Relaxed structures: Mg3Ru

One point defect at a time was put into Mg3Ru: Ru-on-Mg antisite (site 2 of 3); Mg vacancy (site 3 of 3); Ru vacancy. The perfect cell has 32 atoms. Its lattice was held, and the atoms relaxed.

Mg3Ru (I4/mmm), relaxed in r2SCAN:
{"group": "I4/mmm", "cell": {"a": 4.108, "c": 16.302}, "sites": [["Mg", "4c", 0, 0.5, 0], ["Mg", "4d", 0, 0.5, 0.25], ["Mg", "4e", 0, 0, 0.1267], ["Ru", "4e", 0, 0, 0.3796]]}

Mg3Ru (I4/mmm), relaxed in PBEsol:
{"group": "I4/mmm", "cell": {"a": 4.091, "c": 16.278}, "sites": [["Mg", "4c", 0, 0.5, 0], ["Mg", "4d", 0, 0.5, 0.25], ["Mg", "4e", 0, 0, 0.1266], ["Ru", "4e", 0, 0, 0.3795]]}

A neutral Ru-on-Mg antisite (site 2 of 3) in Mg3Ru (I4/mmm), 32-atom cell, relaxed in r2SCAN:
32
Lattice="-8.2164 0 0 0 8.2164 0 2.0541 2.0541 -8.1508" pbc="T T T"
Mg -4.122 2.058 -8.13
Mg 0.017 2.06 -8.065
Mg -2.058 4.124 -8.083
Mg 0.013 6.148 -7.994
Ru -4.123 8.219 -6.238
Ru 0.002 8.23 -6.185
Mg -2.078 1.922 -6.098
Ru -4.103 4.115 -6.079
Ru 0 4.092 -6.054
Mg -2.161 6.287 -6.117
Mg -6.139 2.075 -6.02
Mg -6.069 6.143 -6.041
Ru -2.061 4.111 -4.587
Mg -4.024 2.078 -4.077
Mg -0.085 2.068 -4.073
Mg -0.083 6.151 -4.13
Mg -6.151 8.212 -4.077
Mg -4.028 6.132 -4.011
Mg -2.063 8.21 -4.04
Mg -6.162 4.113 -3.879
Mg -0.388 4.125 -2.195
Mg -3.728 4.068 -2.147
Mg 0.009 8.208 -2.077
Ru -6.121 1.991 -1.983
Ru -6.193 6.238 -1.995
Mg -4.113 8.242 -2.037
Ru -2.062 1.908 -1.918
Ru -2.041 6.3 -1.935
Mg -6.168 4.116 -0.215
Mg 0.014 2.075 -0.065
Mg -4.107 6.142 -0.094
Mg -0.005 6.144 -0.017

A neutral Ru-on-Mg antisite (site 2 of 3) in Mg3Ru (I4/mmm), 32-atom cell, relaxed in PBEsol:
32
Lattice="-8.1828 0 0 0 8.1828 0 2.0457 2.0457 -8.1389" pbc="T T T"
Mg -4.103 2.05 -8.116
Mg 0.014 2.053 -8.067
Mg -2.051 4.107 -8.08
Mg 0.01 6.123 -8.005
Ru -4.108 8.182 -6.219
Ru 0.008 8.191 -6.174
Mg -2.063 1.924 -6.087
Ru -4.078 4.098 -6.056
Mg -2.134 6.252 -6.104
Mg -6.12 2.067 -6.017
Ru -0.013 4.081 -6.035
Mg -6.058 6.118 -6.036
Ru -2.052 4.096 -4.552
Mg -4.009 2.069 -4.073
Mg -0.084 2.062 -4.066
Mg -0.08 6.125 -4.112
Mg -6.127 8.178 -4.074
Mg -4.013 6.107 -4.016
Mg -2.053 8.176 -4.036
Mg -6.137 4.096 -3.89
Mg -0.352 4.105 -2.186
Mg -3.746 4.056 -2.146
Mg 0.015 8.177 -2.071
Ru -6.099 1.996 -1.984
Ru -6.163 6.199 -1.994
Mg -4.104 8.204 -2.038
Ru -2.054 1.913 -1.933
Ru -2.034 6.26 -1.947
Mg -6.142 4.099 -0.191
Mg 0.014 2.065 -0.059
Mg -4.09 6.118 -0.085
Mg -0.004 6.12 -0.017

A neutral Mg vacancy (site 3 of 3) in Mg3Ru (I4/mmm), 32-atom cell, relaxed in r2SCAN:
31
Lattice="-8.2164 0 0 0 8.2164 0 2.0541 2.0541 -8.1508" pbc="T T T"
Mg -2.054 4.15 -8.027
Mg -4.067 6.163 -8.027
Mg -0.048 6.159 -7.957
Mg -2.058 8.168 -7.957
Ru -4.215 4.001 -6.213
Ru 0.113 3.993 -6.192
Ru -4.224 8.329 -6.192
Ru 0.119 8.335 -6.183
Mg -6.148 2.068 -6.057
Mg -2.07 2.075 -6.077
Mg -6.142 6.147 -6.077
Mg -2.064 4.182 -4.252
Mg -0.081 6.148 -4.297
Mg -4.035 6.153 -4.252
Mg -2.068 8.135 -4.297
Mg -4.093 2.061 -4.024
Mg -0.015 2.068 -4.041
Mg -6.156 4.124 -4.024
Mg -6.149 8.201 -4.041
Mg -4.046 4.17 -2.052
Mg -0.07 4.173 -2.08
Mg -4.043 8.146 -2.08
Mg -0.075 8.141 -2.148
Ru -2.067 6.149 -1.959
Ru -6.135 2.081 -1.912
Ru -2.077 2.073 -1.9
Ru -6.143 6.139 -1.9
Mg 0 2.053 -0.054
Mg -6.163 8.216 -0.054
Mg -2.053 0.001 -0.001
Mg 0.001 6.163 -0.001

A neutral Mg vacancy (site 3 of 3) in Mg3Ru (I4/mmm), 32-atom cell, relaxed in PBEsol:
31
Lattice="-8.1828 0 0 0 8.1828 0 2.0457 2.0457 -8.1389" pbc="T T T"
Mg -2.045 4.137 -8.008
Mg -4.045 6.138 -8.008
Mg -0.051 6.134 -7.945
Mg -2.049 8.132 -7.945
Ru -4.198 3.985 -6.198
Ru 0.112 3.977 -6.177
Ru -4.206 8.295 -6.177
Ru 0.117 8.3 -6.169
Mg -2.06 2.064 -6.069
Mg -6.119 6.123 -6.069
Mg -6.124 2.058 -6.05
Mg -2.055 4.168 -4.251
Mg -4.014 6.128 -4.251
Mg -0.086 6.123 -4.293
Mg -2.06 8.097 -4.293
Mg -4.075 2.052 -4.019
Mg -0.016 2.059 -4.034
Mg -6.13 4.108 -4.019
Mg -6.123 8.167 -4.034
Mg -0.066 4.153 -2.075
Mg -4.03 8.117 -2.075
Mg -0.072 8.111 -2.143
Mg -4.033 4.149 -2.048
Ru -2.06 6.123 -1.965
Ru -6.109 2.074 -1.913
Ru -2.07 2.068 -1.901
Ru -6.115 6.113 -1.901
Mg 0 2.046 -0.052
Mg -6.137 8.183 -0.052
Mg -2.046 0 -0.004
Mg 0 6.137 -0.004

A neutral Ru vacancy in Mg3Ru (I4/mmm), 32-atom cell, relaxed in r2SCAN:
31
Lattice="-8.2164 0 0 0 8.2164 0 2.0541 2.0541 -8.1508" pbc="T T T"
Mg -4.108 2.049 -8.128
Mg 0.001 2.079 -8.128
Mg -6.167 4.109 -8.128
Mg -2.048 4.115 -8.139
Mg -0.007 6.138 -8.137
Mg -4.101 6.169 -8.139
Mg -6.137 8.217 -8.128
Mg -2.078 8.21 -8.137
Ru -4.086 4.13 -6.182
Ru -0.023 8.193 -6.171
Mg -6.177 2.039 -6.098
Mg -2.039 2.042 -6.124
Ru -0.019 4.129 -6.136
Mg -6.174 6.177 -6.124
Mg -2.045 6.172 -6.058
Ru -4.087 8.197 -6.136
Mg -4.113 2.052 -4.104
Mg 0.005 2.054 -4.09
Mg -2.054 4.036 -4.107
Mg -6.164 4.103 -4.104
Mg -4.18 6.163 -4.107
Mg 0.07 6.162 -4.096
Mg -6.163 8.221 -4.09
Mg -2.055 8.287 -4.096
Mg -4.18 4.037 -2.078
Mg 0.07 4.04 -2.062
Mg -4.177 8.286 -2.062
Mg 0.067 8.284 -2.061
Ru -6.163 2.053 -1.972
Ru -2.053 2.059 -1.964
Ru -6.158 6.163 -1.964

A neutral Ru vacancy in Mg3Ru (I4/mmm), 32-atom cell, relaxed in PBEsol:
31
Lattice="-8.1828 0 0 0 8.1828 0 2.0457 2.0457 -8.1389" pbc="T T T"
Mg -4.092 2.042 -8.12
Mg 0.002 2.071 -8.115
Mg -6.141 4.091 -8.12
Mg -2.041 4.098 -8.129
Mg -4.085 6.142 -8.129
Mg -0.006 6.112 -8.123
Mg -6.112 8.184 -8.115
Mg -2.071 8.177 -8.123
Ru -4.073 4.11 -6.168
Ru -0.02 8.162 -6.161
Mg -6.148 2.034 -6.088
Mg -2.034 2.036 -6.116
Ru -0.016 4.109 -6.124
Mg -6.146 6.149 -6.116
Mg -2.038 6.144 -6.05
Ru -4.074 8.167 -6.124
Mg -4.098 2.044 -4.092
Mg 0.006 2.045 -4.083
Mg -2.046 4.02 -4.103
Mg -6.139 4.085 -4.092
Mg -4.163 6.137 -4.103
Mg 0.07 6.137 -4.095
Mg -6.138 8.189 -4.083
Mg -2.046 8.253 -4.095
Mg -4.157 4.026 -2.071
Mg 0.064 4.029 -2.058
Mg -4.154 8.247 -2.058
Mg 0.062 8.245 -2.058
Ru -6.138 2.045 -1.974
Ru -2.045 2.05 -1.965
Ru -6.133 6.138 -1.965
